Computed properties of Zr5TiN6 (P-6)

This crystal was modelled from TiO (P-62m) by replacing O by N, then replacing 83.3% of the Ti by Zr in an ordered pattern.

The geometry is from r2SCAN (VASP, 520 eV cutoff) under symmetry constraints. Single-point runs followed with the hybrid HSE06 (VASP). Values from PBEsol (VASP) and the machine-learned potential MACE-MPA-0 follow a separate relaxation.

Computing times, on virtual CPUs of a shared Intel Xeon server
Method | k-points | One run
r2SCAN (VASP) | 7×7×6 | 4.5 min on 2 CPUs
PBEsol (VASP) | 7×7×6 | 3.9 min on 1 CPU
MS0 (VASP) | 7×7×6 | 4.3 min on 8 CPUs
HSE06 (VASP) | 6×6×6 | 51 min on 16 CPUs
MACE-MPA-0 | n/a | under 1 s on 1 CPU
One run is the wall time to compute the 12-atom cell from scratch, at fixed geometry with those k-points, plus any analysis of its bands, orbitals and charges, which differs between methods. HSE06 (VASP) takes its exact exchange from every second k-point along each axis.

HSE06 tends to make a metal's bands too wide and its moments too large, so a GGA is often nearer to measurement. The density of states is a broadened average over interpolated bands, and can be 20% or more from the value at the Fermi level itself.

The crystal is hexagonal (P-6). Its primitive cell in POSCAR format:
Zr5TiN6
1.0
5.4085 0 0
-2.7042 4.6839 0
0 0 6.0134
N Zr Ti
6 5 1
Direct
0.4086 0.0061 0.9901
0.4086 0.0061 0.5099
0.5974 0.5914 0.9901
0.5974 0.5914 0.5099
0.9939 0.4026 0.9901
0.9939 0.4026 0.5099
0 0 0.0076
0 0 0.4924
0.3333 0.6667 0.25
0.3333 0.6667 0.75
0.6667 0.3333 0.25
0.6667 0.3333 0.75

At 0 K, MACE-MPA-0 finds no imaginary vibration in a supercell of 48 atoms. Its r2SCAN energy of mixing from TiN and ZrN in the P-62m structure is +27 meV/atom.

Property | r2SCAN | HSE06 | PBEsol | MACE-MPA-0
Formation energy (eV/atom) | −1.633 | n/a | −1.583 | −1.388
Volume per atom (Å³) | 12.69 | n/a | 12.41 | 12.75
Bulk modulus (GPa) | n/a | n/a | n/a | 215
Density of states within 0.4 eV of E_F (states/eV per atom) | 0.51 | 0.40 | 0.56 | n/a

It has no band gap in r2SCAN, and the states at the Fermi level are mainly Zr d and Ti d. It has none in HSE06 either.